Computed properties of AgRhTe2 (R-3m)

This crystal was built from AuRhTe2 (R-3m) by replacing Au by Ag.

PBEsol: plane-wave DFT (our DFT code), gave the structure
MACE-MPA-0: machine-learned potential, relaxed for itself

Computing times, on virtual CPUs of a shared AMD EPYC server
Method | k-points | One run
PBEsol (our DFT code) | 11×11×11 | 41 s on 1 CPU
r2SCAN (our DFT code) | 11×11×11 | 44 s on 1 CPU
MS1 (VASP) | 11×11×11 | not given
HSE06 (our DFT code) | 9×9×9 | 73 s on 8 CPUs
HSE12s (our DFT code) | 9×9×9 | 1.7 min on 8 CPUs
MACE-MPA-0 | n/a | under 1 s on 1 CPU
One run is the wall time to compute the 4-atom cell from scratch, at fixed geometry with those k-points, plus any analysis of its bands, orbitals and charges, which differs between methods.

A machine-learned potential finds that this structure, once disturbed, distorts and gains at least 15 meV per atom. The plasma energy is the unscreened one, from the bands' slopes on the Fermi surface, which was sampled on a fine grid of its own, and not on the k-mesh. It is not the plasmon's energy, which is shifted by transitions between bands. Among metals that have been measured, Drude fits to optical data mostly come within 10% of such values for simple and noble metals. They are up to about 40% lower for transition metals and their compounds, and lower still for strongly correlated ones. The mean over directions is a root mean square. The product ρλ of resistivity and mean free path follows from the Fermi surface alone, which was sampled on a fine grid of its own, and not on the k-mesh. It assumes one mean free path λ for all electrons, and gives neither ρ nor λ by itself. The smaller it is, the less resistivity a thin film's or wire's surfaces add. As a guide to real films it is rough: among metals that have been measured, fits to resistivity against thickness match it for some, and are larger for most, at times tenfold. The mean over directions is a harmonic one.

The crystal is trigonal (R-3m). Its primitive cell in fractional coordinates:
a, b, c = 3.948, 3.948, 8.218 Å; α, β, γ = 90°, 103.9°, 120°
Rh 0 0.5 0.5
Te 0.2223 0.1111 0.3334
Te 0.7777 0.8889 0.6666
Ag 0 0 0

Property | Method and value
Formation energy (eV/atom) | PBEsol gives −0.144, MACE-MPA-0 gives −0.240
Volume per atom (Å³) | PBEsol gives 26.65, MACE-MPA-0 gives 27.65
Drude plasma energy (mean over directions), in eV | PBEsol gives 1.70
Resistivity times mean free path, ρλ (mean over directions), in 10⁻¹⁶ Ω m² | PBEsol gives 67.7

It has no band gap in PBEsol, and the states at the Fermi level are mainly Te p and Rh d.

At 0 K, PBEsol finds no imaginary vibration at the zone centre, though MACE-MPA-0 finds a vibration that is very soft or unstable.